Relaxed structures from a DFT study of interstitial Pt in SiO2 (P3221)

They can include metastable forms and reference structures, such as a clean host or a free molecule. Learned potentials proposed many of the starting structures, and made any amorphous part.

A periodic cell (48 O, 1 Pt and 24 Si atoms, charge +4), relaxed in DD-RSH-CAM:
73
Lattice="-4.9196 -8.521 0 -9.8392 0 0 0 0 -10.8317" pbc="T T T"
Si -3.634 -6.259 -10.731
Si -11.109 -2.283 -10.664
O -5.058 -7.073 -10.298
O -9.613 -1.554 -10.333
O -4.553 -1.712 -10.125
O -9.979 -6.781 -10.003
O -7.429 -6.138 -9.997
O -7.127 -2.175 -9.857
O -12.436 -6.131 -9.605
O -2.197 -2.422 -9.441
Si -6.25 -6.627 -9.093
Si -8.482 -2.041 -9.091
Si -11.037 -6.494 -8.853
Si -3.689 -2.151 -8.854
O -8.988 -3.407 -8.498
O -6.526 -8.001 -8.391
O -5.741 -5.468 -8.174
O -4.238 -3.465 -8.192
O -8.479 -0.842 -8.094
O -11.296 -7.821 -8.043
O -10.628 -5.282 -7.934
O -3.612 -0.989 -7.796
Si -9.729 -4.161 -7.259
Si -12.422 -8.504 -7.152
Si -7.485 -8.488 -7.187
Si -5.156 -4.309 -7.208
O -8.25 -7.234 -6.603
O -10.62 -3.045 -6.58
O -13.363 -7.414 -6.502
O -6.229 -3.379 -6.455
O -4.324 -4.991 -6.051
O -8.762 -4.802 -6.142
O -6.797 -0.883 -6.069
O -1.679 -0.632 -6.064
Si -1.16 -2 -5.463
Si -3.658 -6.274 -5.421
Si -8.459 -6.205 -5.419
Si -6.271 -2.192 -5.366
O -12.087 -5.875 -4.82
O -4.825 -1.972 -4.743
O -9.725 -1.595 -4.574
O -2.276 -2.644 -4.532
O -9.641 -6.621 -4.443
O -7.165 -6.273 -4.447
O -4.577 -6.817 -4.211
O -7.267 -2.426 -4.093
Si -11.044 -6.404 -3.768
Si -3.608 -2.259 -3.783
Si -5.923 -6.436 -3.51
Si -8.72 -2.186 -3.535
O -11.577 -7.823 -3.182
O -3.294 -0.896 -2.946
O -9.32 -3.411 -2.777
O -3.925 -3.399 -2.724
O -10.974 -5.434 -2.501
O -5.791 -5.235 -2.514
O -6.116 -7.746 -2.36
O -8.598 -0.962 -2.283
Si -7.238 -0.011 -1.944
Si -2.61 -0.03 -1.877
Si -10.05 -4.383 -1.767
Si -4.886 -4.183 -1.755
O -8.434 -7.602 -1.064
O -13.103 -7.511 -0.982
O -5.862 -3.243 -0.959
O -6.248 -0.72 -0.989
O -8.947 -5.087 -0.893
Pt -9.829 -0.032 -0.898
O -10.959 -3.512 -0.762
O -1.691 -0.975 -0.812
O -3.963 -4.971 -0.687
Si -8.72 -6.39 -0.039
Si -5.927 -1.974 -0.031

A periodic cell (48 O, 1 Pt and 24 Si atoms, charge +3, net moment 1 μB), relaxed in DD-RSH-CAM:
73
Lattice="-4.9196 -8.521 0 -9.8392 0 0 0 0 -10.8317" pbc="T T T"
Si -13.364 -6.157 -10.748
Si -1.296 -2.216 -10.739
O -9.654 -1.694 -10.272
O -4.852 -7.003 -10.163
O -7.225 -6.071 -10.13
O -4.658 -1.829 -10.107
O -9.725 -6.744 -9.772
O -12.193 -5.938 -9.779
O -7.199 -2.366 -9.833
O -2.257 -2.438 -9.543
Si -6.145 -6.579 -9.105
Si -8.572 -2.167 -9.084
Si -3.704 -2.178 -8.882
Si -10.982 -6.482 -8.843
O -6.527 -7.948 -8.43
O -9.103 -3.508 -8.449
O -11.457 -7.855 -8.227
O -5.741 -5.456 -8.09
O -4.18 -3.483 -8.143
O -8.511 -0.986 -8.046
O -3.599 -0.971 -7.87
O -10.736 -5.37 -7.753
Si -7.491 -8.46 -7.238
Si -9.855 -4.173 -7.189
Si -7.547 -0.024 -7.206
Si -5.1 -4.312 -7.148
O -8.282 -7.216 -6.653
O -13.388 -7.459 -6.511
O -10.759 -3.068 -6.501
O -6.16 -3.362 -6.411
O -8.826 -4.75 -6.112
O -6.714 -0.839 -6.14
O -1.7 -0.616 -6.099
O -4.225 -5.001 -6.026
Si -8.424 -6.156 -5.478
Si -13.482 -6.332 -5.397
Si -6.222 -2.134 -5.377
Si -1.198 -1.953 -5.41
O -12.036 -6.021 -4.812
O -4.783 -1.879 -4.75
O -7.047 -6.046 -4.679
O -9.701 -1.596 -4.596
O -9.52 -6.633 -4.421
O -2.269 -2.489 -4.362
O -4.594 -6.832 -4.201
O -7.233 -2.344 -4.124
Si -10.937 -6.43 -3.762
Si -3.686 -2.298 -3.688
Si -6.025 -6.534 -3.582
Si -8.675 -2.106 -3.526
O -11.377 -7.838 -3.094
O -4.114 -3.631 -2.936
O -6.51 -7.883 -2.809
O -9.193 -3.356 -2.73
O -10.882 -5.375 -2.568
O -3.561 -1.144 -2.563
O -5.874 -5.48 -2.395
O -8.545 -0.867 -2.331
Si -12.106 -8.513 -1.915
Si -2.689 -0.049 -1.876
Si -10.03 -4.304 -1.774
Si -4.999 -4.294 -1.809
O -8.452 -7.539 -1.051
O -5.94 -3.262 -1.072
O -12.986 -7.399 -0.999
O -11.049 -3.399 -0.924
O -6.344 -0.752 -0.863
Pt -14.612 -8.44 -0.828
O -9.039 -5.014 -0.767
O -1.63 -0.828 -0.788
O -4.004 -4.905 -0.69
Si -8.625 -6.334 -0.003
Si -6.023 -2.082 -0.022

A periodic cell (48 O, 1 Pt and 24 Si atoms, charge +2), relaxed in DD-RSH-CAM:
73
Lattice="-4.9196 -8.521 0 -9.8392 0 0 0 0 -10.8317" pbc="T T T"
Si -6.179 -2.332 -10.793
Pt -10.591 -8.214 -10.58
O -11.779 -6.494 -10.277
O -4.839 -1.555 -10.202
O -6.98 -5.976 -10.075
O -9.632 -1.838 -10.023
O -2.348 -2.343 -9.89
O -9.435 -6.843 -9.684
O -7.208 -2.664 -9.669
O -4.491 -6.601 -9.614
Si -3.664 -2.049 -9.088
Si -5.936 -6.416 -8.939
Si -10.807 -6.27 -8.939
Si -8.489 -2.017 -8.936
O -10.601 -4.812 -8.443
O -4.205 -3.376 -8.427
O -6.437 -7.765 -8.273
O -8.036 -0.61 -8.348
O -3.527 -0.849 -8.075
O -5.886 -5.253 -7.87
O -11.212 -7.285 -7.823
O -8.908 -2.995 -7.773
Si -7.483 -8.391 -7.238
Si -12.327 -8.257 -7.174
Si -4.999 -4.102 -7.227
Si -9.995 -3.988 -7.186
O -8.381 -7.267 -6.576
O -11.192 -3.168 -6.554
O -13.418 -7.299 -6.549
O -5.928 -3.026 -6.539
O -4.016 -4.765 -6.162
O -9.332 -4.942 -6.117
O -1.789 -0.665 -6.11
O -6.727 -0.624 -6.057
Si -8.749 -6.246 -5.409
Si -3.753 -6.165 -5.439
Si -6.202 -1.971 -5.384
Si -1.375 -2.034 -5.424
O -9.756 -1.916 -4.799
O -4.867 -1.683 -4.569
O -4.973 -6.62 -4.54
O -12.295 -6.033 -4.53
O -7.458 -5.89 -4.547
O -9.846 -6.868 -4.43
O -7.284 -2.558 -4.374
O -2.392 -2.437 -4.28
Si -6.275 -6.479 -3.663
Si -8.712 -2.395 -3.709
Si -11.158 -6.599 -3.58
Si -3.776 -2.216 -3.545
O -6.689 -7.907 -3.083
O -9.155 -3.74 -2.987
O -11.652 -7.974 -2.894
O -4.235 -3.606 -2.913
O -8.617 -1.276 -2.559
O -10.866 -5.583 -2.379
O -5.94 -5.532 -2.416
O -3.574 -1.148 -2.366
Si -7.693 -0.208 -1.899
Si -2.487 -0.096 -1.862
Si -4.93 -4.479 -1.8
Si -9.955 -4.416 -1.792
O -13.421 -7.74 -0.968
O -8.191 -7.522 -0.987
O -10.82 -3.349 -0.995
O -3.826 -5.174 -0.866
O -5.812 -3.529 -0.86
O -1.423 -0.792 -0.911
O -6.726 -1.013 -0.794
O -8.933 -5.039 -0.714
Si -13.358 -6.472 -0.018
Si -8.311 -6.294 -0.004
Si -10.956 -2.085 -0.041

A periodic cell (48 O, 1 Pt and 24 Si atoms, charge +1, net moment 1 μB), relaxed in DD-RSH-CAM:
73
Lattice="-4.9196 -8.521 0 -9.8392 0 0 0 0 -10.8317" pbc="T T T"
O -7.167 -5.928 -10.162
O -4.671 -1.77 -10.152
O -11.999 -5.933 -10.098
O -9.597 -2.055 -10.096
Pt -14.416 -8.518 -9.924
O -4.674 -6.459 -9.755
O -7.084 -2.6 -9.773
O -9.587 -6.759 -9.706
O -2.249 -2.606 -9.709
Si -10.984 -6.502 -8.994
Si -6.136 -6.262 -9.021
Si -8.44 -2.444 -8.984
Si -3.627 -2.182 -9.022
O -11.548 -7.86 -8.378
O -6.494 -7.635 -8.302
O -8.904 -3.769 -8.274
O -4.123 -3.438 -8.198
O -3.394 -0.95 -8.051
O -6.027 -5.13 -7.944
O -8.358 -1.236 -7.93
O -10.834 -5.421 -7.835
Si -7.415 -8.436 -7.257
Si -7.517 -0.037 -7.25
Si -9.901 -4.332 -7.148
Si -5.051 -4.165 -7.136
O -13.434 -7.487 -6.62
O -10.773 -3.142 -6.566
O -8.357 -7.399 -6.522
O -5.976 -3.13 -6.378
O -1.552 -0.656 -6.217
O -4.154 -4.999 -6.127
O -6.606 -0.639 -6.103
O -9.04 -4.969 -5.977
Si -13.502 -6.366 -5.476
Si -10.954 -1.994 -5.473
Si -8.531 -6.339 -5.35
Si -6.104 -1.938 -5.333
O -12.057 -6.175 -4.841
O -9.586 -1.725 -4.705
O -4.676 -1.632 -4.712
O -7.149 -6.094 -4.609
O -2.224 -2.436 -4.422
O -9.604 -6.891 -4.316
O -4.673 -6.807 -4.327
O -7.129 -2.349 -4.188
Si -11.031 -6.582 -3.695
Si -3.604 -2.191 -3.68
Si -6.039 -6.534 -3.559
Si -8.577 -2.165 -3.556
O -4.116 -3.564 -3.059
O -11.531 -7.878 -2.921
O -9.059 -3.535 -2.907
O -6.474 -7.872 -2.812
O -10.902 -5.384 -2.656
O -5.858 -5.383 -2.469
O -3.431 -1.137 -2.503
O -8.515 -1.043 -2.412
Si -9.967 -4.358 -1.897
Si -4.98 -4.196 -1.888
Si -12.442 -8.491 -1.778
Si -2.497 -0.09 -1.772
O -5.908 -3.102 -1.2
O -13.291 -7.3 -1.092
O -10.933 -3.378 -1.095
O -8.323 -7.575 -0.987
O -9.051 -5.091 -0.83
O -3.985 -4.763 -0.762
O -1.579 -0.88 -0.718
O -6.631 -0.668 -0.652
Si -8.549 -6.347 -0.011
Si -3.523 -6.084 -0.045
Si -11.053 -2.257 -0.008
Si -6.065 -2.027 -0.038

A periodic cell (48 O, 1 Pt and 24 Si atoms), relaxed in DD-RSH-CAM:
73
Lattice="-4.9196 -8.521 0 -9.8392 0 0 0 0 -10.8317" pbc="T T T"
Si -11.024 -2.118 -10.812
O -7.114 -5.999 -10.169
O -4.681 -1.779 -10.16
O -12.004 -6.08 -10.149
O -9.588 -1.776 -10.079
Pt -14.374 -8.251 -9.846
O -7.135 -2.539 -9.835
O -9.552 -6.749 -9.697
O -2.224 -2.494 -9.68
O -4.616 -6.319 -9.452
Si -10.985 -6.54 -9.025
Si -8.46 -2.328 -9.006
Si -3.652 -2.209 -9.023
Si -6.163 -6.31 -8.941
O -9.05 -3.675 -8.428
O -11.436 -7.901 -8.324
O -4.148 -3.519 -8.28
O -6.673 -7.621 -8.195
O -3.5 -1.027 -7.972
O -10.878 -5.411 -7.897
O -6.163 -5.137 -7.876
O -8.236 -1.313 -7.799
Si -9.936 -4.306 -7.253
Si -7.541 -8.487 -7.184
Si -5.079 -4.201 -7.181
Si -7.433 -0.052 -7.207
O -13.334 -7.493 -6.57
O -10.82 -3.178 -6.562
O -8.509 -7.497 -6.415
O -5.939 -3.099 -6.445
O -4.165 -5.016 -6.162
O -8.968 -4.946 -6.168
O -1.655 -0.712 -6.159
O -6.515 -0.617 -6.033
Si -13.479 -6.349 -5.465
Si -10.989 -2.044 -5.452
Si -8.529 -6.271 -5.405
Si -6.077 -1.976 -5.336
O -12.076 -6.074 -4.761
O -7.102 -6.056 -4.745
O -9.597 -1.762 -4.738
O -4.658 -1.784 -4.664
O -4.678 -6.82 -4.353
O -9.568 -6.624 -4.27
O -2.196 -2.517 -4.348
O -7.147 -2.445 -4.255
Si -11.017 -6.504 -3.648
Si -6.061 -6.524 -3.63
Si -3.586 -2.283 -3.608
Si -8.573 -2.195 -3.596
O -11.373 -7.936 -3.046
O -6.567 -7.854 -2.912
O -4.026 -3.642 -2.914
O -9.09 -3.534 -2.904
O -10.928 -5.372 -2.526
O -5.912 -5.375 -2.542
O -3.467 -1.143 -2.507
O -8.442 -1.034 -2.511
Si -12.345 -8.483 -1.9
Si -9.956 -4.329 -1.829
Si -4.978 -4.308 -1.817
Si -2.544 -0.059 -1.817
O -13.103 -7.19 -1.392
O -5.895 -3.165 -1.183
O -8.367 -7.533 -1.042
O -10.84 -3.304 -0.994
O -8.989 -5.048 -0.796
O -1.624 -0.825 -0.768
O -6.563 -0.686 -0.762
O -4.134 -4.992 -0.666
Si -6.062 -2.034 -0.081
Si -13.418 -6.364 -0.023
Si -8.52 -6.338 -0.005

A periodic cell (48 O, 1 Pt and 24 Si atoms, charge -1, net moment 1 μB), relaxed in DD-RSH-CAM:
73
Lattice="-4.9196 -8.521 0 -9.8392 0 0 0 0 -10.8317" pbc="T T T"
Si -8.468 -6.338 -10.754
Si -1.401 -2.387 -10.814
Pt -14.424 -8.251 -10.692
O -11.992 -5.966 -10.11
O -4.856 -1.739 -10.053
O -7.085 -6.018 -10.048
O -9.915 -2.053 -9.988
O -7.338 -2.427 -9.933
O -2.52 -2.791 -9.777
O -9.554 -6.742 -9.667
O -4.506 -6.214 -9.365
Si -8.636 -2.265 -9.05
Si -10.991 -6.472 -9.015
Si -3.8 -2.267 -8.994
Si -6.005 -6.381 -8.923
O -11.485 -7.821 -8.311
O -6.367 -7.843 -8.348
O -8.912 -3.618 -8.263
O -4.399 -3.443 -8.128
O -8.457 -1.094 -7.985
O -3.371 -1.066 -8.045
O -10.792 -5.373 -7.86
O -6.189 -5.347 -7.705
Si -7.512 -0.026 -7.265
Si -2.438 -0.01 -7.316
Si -9.853 -4.295 -7.174
Si -5.192 -4.299 -7.052
O -8.256 -7.394 -6.68
O -13.341 -7.503 -6.487
O -10.77 -3.195 -6.474
O -6.118 -3.323 -6.216
O -6.594 -0.779 -6.202
O -1.615 -0.729 -6.157
O -4.135 -5.016 -6.097
O -8.915 -4.95 -6.072
Si -8.435 -6.351 -5.499
Si -13.453 -6.347 -5.396
Si -10.981 -2.042 -5.399
Si -6.149 -2.018 -5.319
O -4.683 -1.775 -4.763
O -7.1 -6.162 -4.663
O -12.032 -6.075 -4.738
O -9.566 -6.928 -4.567
O -9.623 -1.734 -4.635
O -4.644 -6.807 -4.273
O -2.235 -2.484 -4.332
O -7.155 -2.289 -4.125
Si -10.887 -6.606 -3.754
Si -3.645 -2.21 -3.641
Si -6.03 -6.54 -3.543
Si -8.577 -2.026 -3.468
O -11.269 -8.014 -3.133
O -4.098 -3.534 -2.896
O -6.48 -7.866 -2.777
O -10.525 -5.433 -2.744
O -9.007 -3.33 -2.671
O -3.534 -1.004 -2.611
O -5.924 -5.324 -2.529
O -8.48 -0.772 -2.494
Si -12.275 -8.293 -1.899
Si -9.862 -4.356 -1.807
Si -5.011 -4.244 -1.783
Si -2.552 -0.084 -1.772
O -12.661 -6.803 -1.533
O -5.958 -3.115 -1.159
O -8.308 -7.542 -0.954
O -10.987 -3.537 -1.033
O -1.791 -1.058 -0.765
O -6.514 -0.595 -0.805
O -8.917 -5.043 -0.731
O -4.151 -4.898 -0.646
Si -13.396 -6.317 -0.064
Si -6.173 -1.963 -0.086

A periodic cell (48 O, 1 Pt and 24 Si atoms, charge -3, net moment 1 μB), relaxed in DD-RSH-CAM:
73
Lattice="-4.9196 -8.521 0 -9.8392 0 0 0 0 -10.8317" pbc="T T T"
Si -13.365 -6.349 -10.726
O -7.13 -6.341 -10.185
O -9.54 -1.781 -10.223
O -12.004 -6.015 -9.945
O -7.03 -2.381 -9.927
Pt -9.634 -8.512 -9.744
O -2.202 -2.284 -9.69
O -4.624 -6.769 -9.643
Si -8.409 -2.129 -9.151
Si -6.071 -6.476 -9.028
Si -3.569 -1.782 -8.956
Si -11.106 -6.044 -8.611
O -9.585 -5.594 -8.617
O -4.294 -3.173 -8.461
O -8.832 -3.353 -8.276
O -5.985 -5.126 -8.181
O -8.224 -0.827 -8.229
O -6.394 -7.688 -8.047
O -11.341 -7.497 -7.955
O -11.465 -4.87 -7.575
O -3.011 -1.258 -7.505
Si -9.873 -4.301 -7.41
Si -5.11 -4.027 -7.427
Si -12.43 -8.374 -7.213
Si -7.222 -8.489 -6.95
O -13.448 -7.329 -6.586
O -6.117 -3.119 -6.571
O -10.442 -2.977 -6.55
O -4.164 -4.775 -6.381
O -8.246 -7.496 -6.252
O -9.055 -5.006 -6.168
O -6.839 -0.695 -6.038
O -1.323 -0.567 -5.84
Si -3.753 -6.085 -5.596
Si -11.012 -2.106 -5.397
Si -6.347 -2.07 -5.399
Si -8.634 -6.267 -5.326
O -2.549 -2.66 -4.774
O -12.258 -5.875 -4.75
O -4.922 -6.474 -4.63
O -4.991 -1.809 -4.626
O -9.858 -6.753 -4.419
O -7.411 -5.931 -4.363
O -7.443 -2.598 -4.372
O -9.979 -2.059 -4.191
Si -3.737 -2.318 -3.769
Si -11.225 -6.447 -3.683
Si -6.099 -6.415 -3.571
Si -8.685 -2.439 -3.383
O -6.258 -7.934 -3.093
O -11.802 -7.802 -3.074
O -4.162 -3.571 -2.913
O -3.285 -1.107 -2.855
O -9.001 -3.793 -2.618
O -10.999 -5.412 -2.501
O -5.711 -5.475 -2.4
O -8.47 -1.208 -2.39
Si -2.336 -0.113 -2.068
Si -7.483 -0.09 -1.839
Si -9.983 -4.548 -1.609
Si -5.008 -4.158 -1.626
O -8.092 -7.45 -1.466
O -6.542 -3.462 -1.47
O -6.329 -0.863 -1.087
O -1.501 -0.911 -0.979
O -10.858 -3.455 -0.852
O -13.124 -7.62 -0.842
O -4.012 -5.138 -0.747
O -9.22 -5.451 -0.577
O -4.626 -2.85 -0.464
Si -6.118 -2.31 -0.426
Si -8.539 -6.841 -0.019
Si -10.979 -2.112 -0.005

A periodic cell (48 O, 1 Pt and 24 Si atoms, charge -4), relaxed in DD-RSH-CAM:
73
Lattice="-4.9196 -8.521 0 -9.8392 0 0 0 0 -10.8317" pbc="T T T"
Si -1.223 -2.015 -10.801
Si -13.388 -6.381 -10.723
O -7.202 -6.349 -10.21
O -9.599 -1.732 -10.209
O -11.984 -6.176 -9.997
O -7.053 -2.304 -9.856
Pt -4.789 -0.028 -9.915
O -4.679 -6.796 -9.66
O -2.271 -2.206 -9.645
Si -6.143 -6.527 -9.062
Si -8.464 -2.129 -9.144
Si -3.741 -1.822 -8.991
Si -10.897 -6.319 -8.772
O -9.403 -5.756 -8.515
O -4.319 -3.286 -8.475
O -8.922 -3.398 -8.348
O -6.49 -7.776 -8.127
O -6.028 -5.224 -8.133
O -8.333 -0.885 -8.129
O -11.332 -7.627 -7.906
O -11.393 -5.055 -7.814
Si -9.892 -4.424 -7.481
O -3.26 -1.23 -7.516
Si -5.114 -4.129 -7.421
Si -12.438 -8.456 -7.168
Si -2.401 -0.017 -7
O -10.601 -3.128 -6.638
O -13.436 -7.419 -6.491
O -6.087 -3.218 -6.523
O -4.133 -4.862 -6.394
O -8.216 -7.481 -6.221
O -9.07 -4.983 -6.145
O -6.832 -0.793 -6.008
O -1.38 -0.668 -5.957
Si -3.696 -6.132 -5.562
Si -10.986 -2.181 -5.477
Si -6.258 -2.132 -5.378
Si -8.584 -6.229 -5.319
O -12.163 -5.871 -4.792
O -4.866 -1.819 -4.693
O -2.428 -2.686 -4.645
O -4.814 -6.467 -4.512
O -7.317 -5.859 -4.422
O -9.781 -2.058 -4.447
O -9.764 -6.706 -4.341
O -7.274 -2.646 -4.262
Si -11.162 -6.392 -3.666
Si -3.677 -2.303 -3.729
Si -6.061 -6.336 -3.534
Si -8.62 -2.393 -3.444
O -6.298 -7.842 -3.04
O -11.752 -7.729 -3.046
O -4.163 -3.546 -2.898
O -3.284 -1.049 -2.841
O -9.022 -3.678 -2.614
O -10.995 -5.308 -2.519
O -8.498 -1.108 -2.517
O -5.736 -5.359 -2.38
Si -2.41 -0.001 -2.026
Si -7.496 -0.059 -1.865
Si -10.021 -4.412 -1.606
O -8.214 -7.333 -1.498
Si -4.984 -4.077 -1.546
O -6.463 -3.422 -1.185
O -6.372 -0.865 -1.134
O -13.222 -7.621 -0.902
O -10.937 -3.317 -0.896
O -1.586 -0.771 -0.902
O -4.024 -5.123 -0.691
O -9.249 -5.271 -0.55
O -4.452 -2.754 -0.532
Si -5.933 -2.155 -0.233
Si -8.679 -6.734 -0.021

A periodic cell (48 O and 24 Si atoms), relaxed in HSE06:
72
Lattice="-4.9196 -8.521 0 -9.8392 0 0 0 0 -10.8317" pbc="T T T"
Si -13.452 -6.261 -10.826
Si -8.541 -6.283 -10.829
Si -10.985 -2.006 -10.828
Si -6.058 -1.993 -10.82
O -12.003 -6.007 -10.173
O -7.091 -6.034 -10.179
O -9.529 -1.779 -10.184
O -4.605 -1.745 -10.178
O -9.549 -6.78 -9.674
O -4.625 -6.741 -9.666
O -7.066 -2.477 -9.659
O -2.151 -2.482 -9.662
Si -10.992 -6.505 -9.017
Si -6.077 -6.503 -9.017
Si -8.523 -2.251 -9.016
Si -3.603 -2.238 -9.015
O -11.529 -7.867 -8.353
O -6.578 -7.881 -8.354
O -9.015 -3.634 -8.357
O -4.121 -3.617 -8.368
O -10.91 -5.367 -7.882
O -6.011 -5.363 -7.879
O -8.471 -1.119 -7.87
O -3.531 -1.115 -7.86
Si -12.466 -8.502 -7.207
Si -7.525 -8.498 -7.203
Si -9.982 -4.239 -7.216
Si -5.07 -4.237 -7.222
O -13.417 -7.379 -6.557
O -8.465 -7.351 -6.578
O -10.909 -3.08 -6.603
O -5.997 -3.093 -6.578
O -4.153 -4.873 -6.06
O -9.082 -4.86 -6.03
O -6.619 -0.608 -6.047
O -1.69 -0.597 -6.029
Si -8.554 -6.247 -5.409
Si -3.636 -6.25 -5.407
Si -6.093 -1.987 -5.408
Si -1.173 -1.993 -5.415
O -12.016 -6.014 -4.773
O -7.101 -6.013 -4.757
O -9.572 -1.758 -4.739
O -4.651 -1.73 -4.744
O -9.559 -6.765 -4.258
O -7.107 -2.507 -4.267
O -2.195 -2.525 -4.288
O -4.636 -6.731 -4.238
Si -11.012 -6.515 -3.614
Si -6.096 -6.511 -3.6
Si -8.55 -2.262 -3.599
Si -3.635 -2.268 -3.614
O -11.533 -7.893 -2.968
O -6.603 -7.903 -2.967
O -9.058 -3.643 -2.952
O -4.17 -3.649 -2.986
O -10.936 -5.398 -2.454
O -6.035 -5.403 -2.428
O -3.523 -1.171 -2.438
O -8.458 -1.149 -2.435
Si -9.993 -4.271 -1.799
Si -5.079 -4.269 -1.807
Si -7.525 -0.004 -1.798
Si -2.601 -0.016 -1.803
O -8.458 -7.407 -1.151
O -13.379 -7.398 -1.133
O -10.924 -3.131 -1.148
O -5.988 -3.117 -1.138
O -4.124 -4.891 -0.663
O -6.573 -0.621 -0.652
O -9.067 -4.909 -0.648
O -1.654 -0.623 -0.647

A periodic cell (48 O and 24 Si atoms), relaxed in DD-RSH-CAM:
72
Lattice="-4.9196 -8.521 0 -9.8392 0 0 0 0 -10.8317" pbc="T T T"
Si -6.096 -2.028 -10.827
Si -1.185 -2.03 -10.83
O -12.08 -6.023 -10.142
O -7.163 -6.039 -10.147
O -9.607 -1.79 -10.149
O -4.688 -1.776 -10.134
O -9.622 -6.748 -9.719
O -4.701 -6.727 -9.713
O -7.147 -2.46 -9.711
O -2.227 -2.455 -9.704
Si -11.03 -6.468 -9.029
Si -6.113 -6.468 -9.026
Si -8.56 -2.216 -9.026
Si -3.64 -2.212 -9.017
O -11.53 -7.795 -8.31
O -6.602 -7.804 -8.313
O -9.019 -3.56 -8.31
O -4.107 -3.556 -8.304
O -10.879 -5.32 -7.932
O -5.989 -5.307 -7.942
O -8.453 -1.057 -7.939
O -3.526 -1.056 -7.926
Si -12.462 -8.491 -7.222
Si -7.531 -8.486 -7.214
Si -9.971 -4.227 -7.223
Si -5.062 -4.233 -7.222
O -10.892 -3.112 -6.562
O -13.396 -7.409 -6.524
O -8.462 -7.385 -6.54
O -5.976 -3.126 -6.539
O -9.095 -4.914 -6.083
O -4.177 -4.934 -6.099
O -6.639 -0.661 -6.108
O -1.707 -0.643 -6.092
Si -8.596 -6.268 -5.411
Si -3.682 -6.277 -5.409
Si -6.156 -2.01 -5.417
Si -1.234 -2.007 -5.426
O -12.105 -6.032 -4.726
O -7.185 -6.027 -4.715
O -9.696 -1.754 -4.67
O -4.776 -1.735 -4.676
O -7.232 -2.502 -4.351
O -2.321 -2.513 -4.376
O -9.645 -6.74 -4.308
O -4.723 -6.73 -4.292
Si -11.056 -6.49 -3.616
Si -6.139 -6.492 -3.607
Si -8.613 -2.235 -3.607
Si -3.695 -2.239 -3.619
O -11.541 -7.836 -2.923
O -6.62 -7.848 -2.928
O -9.092 -3.583 -2.911
O -4.186 -3.592 -2.939
O -10.93 -5.358 -2.501
O -6.019 -5.367 -2.484
O -8.436 -1.112 -2.492
O -3.509 -1.129 -2.489
Si -10.001 -4.274 -1.801
Si -5.074 -4.279 -1.809
Si -7.516 -0.013 -1.803
Si -2.599 -0.017 -1.807
O -13.356 -7.46 -1.079
O -8.441 -7.453 -1.096
O -10.917 -3.185 -1.091
O -5.97 -3.186 -1.081
O -9.068 -4.966 -0.711
O -4.131 -4.968 -0.728
O -6.571 -0.693 -0.716
O -1.663 -0.688 -0.706
Si -8.574 -6.302 -0.002
Si -3.649 -6.296 0.001

A periodic cell (48 O, 1 Pt and 24 Si atoms, charge -2), relaxed in HSE06:
73
Lattice="-4.9196 -8.521 0 -9.8392 0 0 0 0 -10.8317" pbc="T T T"
Si -8.639 -6.24 -10.775
Si -6.137 -1.94 -10.729
O -7.134 -6.122 -10.216
O -9.658 -1.578 -10.146
O -12.078 -5.935 -9.996
O -4.728 -1.675 -9.98
O -4.65 -6.926 -9.897
O -2.193 -2.379 -9.787
O -9.59 -6.715 -9.565
O -7.221 -2.439 -9.631
Si -6.023 -6.593 -9.145
Si -8.671 -2.151 -9.021
Si -3.573 -2.212 -9.008
Si -11.052 -6.504 -8.92
O -6.527 -7.911 -8.37
O -3.927 -3.668 -8.415
O -9.258 -3.526 -8.419
O -11.544 -7.895 -8.284
O -5.843 -5.42 -8.057
O -8.574 -1.062 -7.838
O -3.449 -1.139 -7.803
O -10.978 -5.412 -7.744
Si -4.973 -4.266 -7.351
Si -7.452 -8.496 -7.182
Si -10.087 -4.189 -7.206
Si -7.575 -0.013 -7.144
O -5.928 -3.077 -6.879
O -8.379 -7.323 -6.579
O -13.391 -7.379 -6.472
O -11.094 -3.128 -6.546
O -9.027 -4.806 -6.174
O -4.175 -4.878 -6.093
O -6.651 -0.713 -6.044
O -1.61 -0.578 -6.011
Si -8.53 -6.151 -5.468
Si -6.193 -2.189 -5.538
Si -3.651 -6.215 -5.363
Si -10.983 -2.002 -5.369
O -9.487 -1.966 -4.883
O -4.734 -1.969 -4.862
O -7.091 -5.88 -4.809
O -12.062 -5.919 -4.707
O -7.307 -2.958 -4.735
O -9.569 -6.62 -4.349
O -4.71 -6.648 -4.233
O -2.228 -2.389 -4.222
Si -10.995 -6.449 -3.596
Si -6.156 -6.364 -3.597
Si -8.37 -2.264 -3.565
Si -3.728 -2.222 -3.647
O -11.38 -7.847 -3.009
O -6.846 -7.678 -2.961
O -8.895 -3.707 -2.896
O -4.127 -3.555 -2.845
O -7.013 -1.649 -2.801
O -3.745 -0.986 -2.605
O -10.88 -5.315 -2.465
O -6.029 -5.29 -2.413
Pt -9.596 -0.687 -2.362
Si -7.44 -0.21 -1.979
Si -7.772 -8.413 -1.862
Si -9.933 -4.201 -1.801
Si -5.055 -4.213 -1.704
O -12.97 -7.232 -1.264
O -10.952 -3.125 -1.151
O -8.702 -7.339 -1.123
O -5.949 -3.189 -0.883
O -1.919 -0.572 -0.734
O -4.1 -4.902 -0.62
O -6.588 -0.577 -0.567
O -9.114 -4.836 -0.541
Si -13.36 -6.305 -0.076
Si -1.173 -1.886 -0.126
